Computed properties of Hf3ZrC3N (Pmmm)

The starting structure is that of HfC (Fm-3m), with 1/4 of the Hf replaced by Zr and 1/4 of the C replaced by N in one ordered arrangement.

We optimised the atoms and lattice with plane-wave r2SCAN in VASP, keeping the symmetry. For comparison we relaxed it with PBE (VASP) and the machine-learned potential MACE-MPA-0.

Computing times, on virtual CPUs of a shared server
Method | k-points | One run
r2SCAN (VASP) | 12×9×6 | not given
r2SCAN (GPAW) | 12×9×6 | 15 min on 8 CPUs
PBE (VASP) | 12×9×6 | not given
rSCAN (VASP) | 12×9×6 | not given
MACE-MPA-0 | n/a | under 1 s on 1 CPU
One run is the wall time to compute the 8-atom cell from scratch, at fixed geometry with those k-points, plus any analysis of its bands, orbitals and charges, which differs between methods.

The density of states is a broadened average over interpolated bands, and can be 20% or more from the value at the Fermi level itself. The formation energy's elemental references include diamond-cubic C.

data_Hf3ZrC3N
_symmetry_space_group_name_H-M 'Pmmm'
_symmetry_Int_Tables_number 47
_cell_length_a 3.273
_cell_length_b 4.615
_cell_length_c 6.547
_cell_angle_alpha 90
_cell_angle_beta 90
_cell_angle_gamma 90
loop_
_atom_site_label
_atom_site_fract_x
_atom_site_fract_y
_atom_site_fract_z
C1 0.5 0 0.2503
C2 0 0.5 0.5
N1 0 0.5 0
Zr1 0 0 0
Hf1 0.5 0.5 0.2534
Hf2 0 0 0.5

Formation energy (eV/atom): r2SCAN gives −1.419, PBE gives −1.232, MACE-MPA-0 gives −1.233
Volume per atom (Å³): r2SCAN gives 12.36, PBE gives 12.46, MACE-MPA-0 gives 12.42
Bulk modulus (GPa): MACE-MPA-0 gives 290
Density of states at E_F (states/eV per atom): r2SCAN gives 0.16, PBE gives 0.18

It has no band gap in r2SCAN.

At 0 K, MACE-MPA-0 finds no imaginary vibration in a supercell of 32 atoms.